Relaxed structures: In2Te3

Biaxial strain was applied to a sheet of In2Te3 in its plane. Positive strain is tensile. Only the atoms relaxed in the strained cells.

A sheet of In2Te3, unstable to distortion according to a learned potential, relaxed in LDA:
5
Lattice="4.1426 0 0 -2.0713 3.5876 0 0 0 19.881" pbc="T T F"
Te 0 2.392 6.468
In 2.071 1.196 7.989
Te 0 0 9.94
In 0 2.392 11.892
Te 2.071 1.196 13.413

A sheet of In2Te3, +0.75% biaxial strain in its plane, relaxed in LDA:
5
Lattice="4.174 0 0 -2.087 3.6148 0 0 0 19.881" pbc="T T F"
Te 0 2.41 6.492
In 2.087 1.205 7.994
Te 0 0 9.94
In 0 2.41 11.887
Te 2.087 1.205 13.389

A sheet of In2Te3, +1.5% biaxial strain in its plane, relaxed in LDA:
5
Lattice="4.2051 0 0 -2.1025 3.6417 0 0 0 19.881" pbc="T T F"
Te 0 2.428 6.515
In 2.103 1.214 7.998
Te 0 0 9.94
In 0 2.428 11.883
Te 2.103 1.214 13.366

A sheet of In2Te3, +2.25% biaxial strain in its plane, relaxed in LDA:
5
Lattice="4.2361 0 0 -2.1181 3.6686 0 0 0 19.881" pbc="T T F"
Te 0 2.446 6.539
In 2.118 1.223 8.003
Te 0 0 9.94
In 0 2.446 11.878
Te 2.118 1.223 13.342
